Relaxed structures: AlGa3GeO8

In AlGa3GeO8, every Ga atom was replaced by Sc, Y or In. Each began in the structure of AlGa3GeO8, and the atoms and the lattice relaxed within its symmetry.

AlGa3GeO8 (Cm), relaxed in r2SCAN+rVV10:
{"group": "Cm", "cell": {"a": 12.001, "b": 2.969, "c": 9.333, "beta": 125.11}, "sites": [["Al", "2a", 0.2571, 0.5, 0.3625], ["Ga", "2a", 0.0368, 0.5, 0.7177], ["Ga", "2a", 0.242, 0, 0.6367], ["Ga", "2a", 0.4581, 0, 0.2812], ["Ge", "2a", 0.003, 0, 0.0037], ["O", "2a", 0.0661, 0.5, 0.9341], ["O", "2a", 0.1118, 0, 0.6946], ["O", "2a", 0.1458, 0.5, 0.4569], ["O", "2a", 0.1619, 0, 0.2226], ["O", "2a", 0.3443, 0.5, 0.7822], ["O", "2a", 0.3527, 0, 0.5316], ["O", "2a", 0.3841, 0.5, 0.307], ["O", "2a", 0.4364, 0, 0.0693]]}

Sc3AlGeO8 (Cm), relaxed in PBEsol:
{"group": "Cm", "cell": {"a": 11.733, "b": 3.016, "c": 9.874, "beta": 123.22}, "sites": [["Al", "2a", 0.2571, 0.5, 0.3705], ["Ge", "2a", 0.0109, 0, 0.0081], ["O", "2a", 0.1001, 0.5, 0.9808], ["O", "2a", 0.1204, 0, 0.7162], ["O", "2a", 0.1244, 0, 0.2358], ["O", "2a", 0.1465, 0.5, 0.4699], ["O", "2a", 0.3473, 0, 0.5085], ["O", "2a", 0.3654, 0.5, 0.2856], ["O", "2a", 0.3936, 0.5, 0.7704], ["O", "2a", 0.4112, 0, 0.025], ["Sc", "2a", 0.0264, 0.5, 0.7378], ["Sc", "2a", 0.2389, 0, 0.6338], ["Sc", "2a", 0.4577, 0, 0.2576]]}

Sc3AlGeO8 (Cm), relaxed in r2SCAN+rVV10:
{"group": "Cm", "cell": {"a": 11.707, "b": 3.013, "c": 9.884, "beta": 123.53}, "sites": [["Al", "2a", 0.2572, 0.5, 0.3707], ["Ge", "2a", 0.011, 0, 0.0082], ["O", "2a", 0.1012, 0.5, 0.9832], ["O", "2a", 0.1219, 0, 0.7175], ["O", "2a", 0.1232, 0, 0.2348], ["O", "2a", 0.146, 0.5, 0.4686], ["O", "2a", 0.3476, 0, 0.5085], ["O", "2a", 0.364, 0.5, 0.2855], ["O", "2a", 0.395, 0.5, 0.7721], ["O", "2a", 0.4103, 0, 0.0224], ["Sc", "2a", 0.0282, 0.5, 0.74], ["Sc", "2a", 0.239, 0, 0.6335], ["Sc", "2a", 0.4555, 0, 0.255]]}

Y3AlGeO8 (Cm), unstable to distortion according to a learned potential, relaxed in PBEsol:
{"group": "Cm", "cell": {"a": 12.765, "b": 3.189, "c": 10.085, "beta": 125.2}, "sites": [["Al", "2a", 0.2505, 0.5, 0.3653], ["Ge", "2a", 0.0158, 0, 0.0109], ["O", "2a", 0.0994, 0.5, 0.9927], ["O", "2a", 0.1201, 0, 0.7119], ["O", "2a", 0.1215, 0, 0.233], ["O", "2a", 0.1521, 0.5, 0.4672], ["O", "2a", 0.337, 0, 0.4985], ["O", "2a", 0.3565, 0.5, 0.2886], ["O", "2a", 0.4072, 0.5, 0.7784], ["O", "2a", 0.4131, 0, 0.0122], ["Y", "2a", 0.0282, 0.5, 0.7359], ["Y", "2a", 0.2495, 0, 0.6497], ["Y", "2a", 0.4493, 0, 0.2557]]}

Y3AlGeO8 (Cm), unstable to distortion according to a learned potential, relaxed in r2SCAN+rVV10:
{"group": "Cm", "cell": {"a": 12.772, "b": 3.189, "c": 10.087, "beta": 125.49}, "sites": [["Al", "2a", 0.2506, 0.5, 0.3661], ["Ge", "2a", 0.0162, 0, 0.0109], ["O", "2a", 0.1002, 0.5, 0.9949], ["O", "2a", 0.1195, 0, 0.2316], ["O", "2a", 0.1203, 0, 0.7114], ["O", "2a", 0.1523, 0.5, 0.4668], ["O", "2a", 0.3368, 0, 0.4982], ["O", "2a", 0.3552, 0.5, 0.289], ["O", "2a", 0.4094, 0.5, 0.7803], ["O", "2a", 0.4117, 0, 0.0086], ["Y", "2a", 0.0294, 0.5, 0.7371], ["Y", "2a", 0.2508, 0, 0.6514], ["Y", "2a", 0.4476, 0, 0.2537]]}

AlIn3GeO8 (Cm), relaxed in PBEsol:
{"group": "Cm", "cell": {"a": 12.52, "b": 3.114, "c": 10.003, "beta": 125.35}, "sites": [["Al", "2a", 0.2514, 0, 0.6397], ["Ge", "2a", 0.4847, 0.5, 0.9879], ["In", "2a", 0.0571, 0.5, 0.7422], ["In", "2a", 0.2593, 0.5, 0.3654], ["In", "2a", 0.4733, 0, 0.2691], ["O", "2a", 0.0719, 0.5, 0.9584], ["O", "2a", 0.1134, 0, 0.2188], ["O", "2a", 0.1367, 0, 0.7006], ["O", "2a", 0.1587, 0.5, 0.4902], ["O", "2a", 0.3525, 0.5, 0.7693], ["O", "2a", 0.3566, 0, 0.5488], ["O", "2a", 0.376, 0.5, 0.2843], ["O", "2a", 0.4084, 0, 0.0255]]}

AlIn3GeO8 (Cm), relaxed in r2SCAN+rVV10:
{"group": "Cm", "cell": {"a": 12.389, "b": 3.098, "c": 10.016, "beta": 125.61}, "sites": [["Al", "2a", 0.2512, 0, 0.6384], ["Ge", "2a", 0.4842, 0.5, 0.9882], ["In", "2a", 0.0606, 0.5, 0.7478], ["In", "2a", 0.2604, 0.5, 0.3672], ["In", "2a", 0.4715, 0, 0.2655], ["O", "2a", 0.0745, 0.5, 0.963], ["O", "2a", 0.1105, 0, 0.2188], ["O", "2a", 0.137, 0, 0.7], ["O", "2a", 0.1579, 0.5, 0.4894], ["O", "2a", 0.3552, 0.5, 0.7692], ["O", "2a", 0.3584, 0, 0.5499], ["O", "2a", 0.3735, 0.5, 0.2811], ["O", "2a", 0.4049, 0, 0.0215]]}

AlIn3GeO8 (Cm), held on the lattice of AlGa3GeO8, relaxed in r2SCAN:
{"group": "Cm", "cell": {"a": 12.065, "b": 2.973, "c": 9.344, "beta": 125.07}, "sites": [["Al", "2a", 0.2417, 0.5, 0.3592], ["Ge", "2a", 0.019, 0, 0.0065], ["In", "2a", 0.0274, 0.5, 0.7224], ["In", "2a", 0.2463, 0, 0.6481], ["In", "2a", 0.436, 0, 0.2421], ["O", "2a", 0.1078, 0.5, 0.9882], ["O", "2a", 0.1282, 0, 0.2359], ["O", "2a", 0.1349, 0.5, 0.4614], ["O", "2a", 0.1504, 0, 0.7607], ["O", "2a", 0.3376, 0, 0.5024], ["O", "2a", 0.3539, 0.5, 0.291], ["O", "2a", 0.4015, 0.5, 0.77], ["O", "2a", 0.415, 0, 0.012]]}

AlIn3GeO8 (Cm), held on the lattice of AlGa3GeO8, relaxed in PBEsol:
{"group": "Cm", "cell": {"a": 12.078, "b": 2.982, "c": 9.356, "beta": 124.92}, "sites": [["Al", "2a", 0.2417, 0.5, 0.359], ["Ge", "2a", 0.0185, 0, 0.0062], ["In", "2a", 0.0274, 0.5, 0.7217], ["In", "2a", 0.2458, 0, 0.6478], ["In", "2a", 0.4369, 0, 0.2429], ["O", "2a", 0.1077, 0.5, 0.9876], ["O", "2a", 0.1282, 0, 0.2366], ["O", "2a", 0.1352, 0.5, 0.4616], ["O", "2a", 0.152, 0, 0.7642], ["O", "2a", 0.338, 0, 0.5018], ["O", "2a", 0.3538, 0.5, 0.2899], ["O", "2a", 0.4005, 0.5, 0.7688], ["O", "2a", 0.4143, 0, 0.0118]]}

AlIn3GeO8 (Cm), held on the lattice of AlGa3GeO8, relaxed in r2SCAN+rVV10:
{"group": "Cm", "cell": {"a": 12.001, "b": 2.969, "c": 9.334, "beta": 125.11}, "sites": [["Al", "2a", 0.241, 0.5, 0.3596], ["Ge", "2a", 0.0197, 0, 0.006], ["In", "2a", 0.0278, 0.5, 0.7218], ["In", "2a", 0.2459, 0, 0.648], ["In", "2a", 0.434, 0, 0.2389], ["O", "2a", 0.1099, 0.5, 0.9893], ["O", "2a", 0.1266, 0, 0.2359], ["O", "2a", 0.1335, 0.5, 0.4614], ["O", "2a", 0.1528, 0, 0.7649], ["O", "2a", 0.3371, 0, 0.5022], ["O", "2a", 0.3547, 0.5, 0.2931], ["O", "2a", 0.4024, 0.5, 0.7693], ["O", "2a", 0.4145, 0, 0.0097]]}
